Orthorhombic W2Mo4CoRu3 from first principles

W2Mo4CoRu3 was built from WMo2Co2 (Imm2; itself made from Mo by substitution) by replacing 75% of the Co by Ru in an ordered pattern.

How was it computed?
Structure relaxed by r2SCAN in our DFT code. Relaxed separately: the hybrid HSE06 (our DFT code).

Computing times, on virtual CPUs of a shared AMD EPYC server
Method | k-points | One run
r2SCAN (our DFT code) | 7×7×7 | 2.4 min on 2 CPUs
r2SCAN+rVV10 (our DFT code) | 7×7×7 | 84 s on 2 CPUs
HSE06 (our DFT code) | 7×7×7 | 1.8 min on 16 CPUs
One run is the wall time to compute the 10-atom cell from scratch, at fixed geometry with those k-points, plus any analysis of its bands, orbitals and charges, which differs between methods.

A machine-learned potential finds that this structure, once disturbed, distorts and gains at least 33 meV per atom. r2SCAN tends to overstate a metal's moments. HSE06 tends to make a metal's bands too wide and its moments too large, so a GGA is often nearer to measurement. The density of states is a broadened average over interpolated bands, and can be 20% or more from the value at the Fermi level itself. Bulk W2Mo4CoRu3 was computed with parallel spins. At its relaxed geometry under PBEsol, the lower of two antiparallel starts ends within 15 meV per magnetic atom, so the true order is left open. That test may not hold for r2SCAN, which finds much larger moments.

Where are the atoms?
The crystal is orthorhombic (Amm2). Its primitive cell in POSCAR format:
W2Mo4CoRu3
1.0
3.126 3.126 0
3.1251 -3.1251 0
-1.563 -1.563 -7.6207
Ru Co Mo W
3 1 4 2
Direct
0.0984 0.5 0.1967
0.5948 0 0.1895
0.7118 0.5 0.4235
0.2006 0 0.4011
0.2947 0.5 0.5894
0.7943 0 0.5886
0.3957 0 0.7915
0.9009 0.5 0.8017
0.0038 0 0.0075
0.5052 0.5 0.0104

What is known of its stability?
At 0 K, r2SCAN finds no imaginary vibration at the zone centre, though PBEsol in our DFT code finds it unstable, with imaginary vibration at the zone centre (down to 77i cm⁻¹). In r2SCAN it is unstable against its elements.

What does the calculation predict?
Method | Formation energy (eV/atom) | Spin moment per atom (μB) | Volume per atom (Å³) | Density of states within 0.4 eV of E_F (states/eV per atom)
r2SCAN | 0.120 | 0.28 | 14.89 | 0.74
HSE06 | 0.054 | 0.28 | 14.79 | 0.43

It has no band gap in r2SCAN, and the states at the Fermi level are mainly Ru d and Mo d. It has none in HSE06 either. PBEsol in our DFT code disagrees on the density of states within 0.4 eV of E_F, giving 1.02 states/eV per atom. Local-orbital PBEsol in the program SIESTA disagrees on the density of states within 0.4 eV of E_F, giving 1.01 states/eV per atom.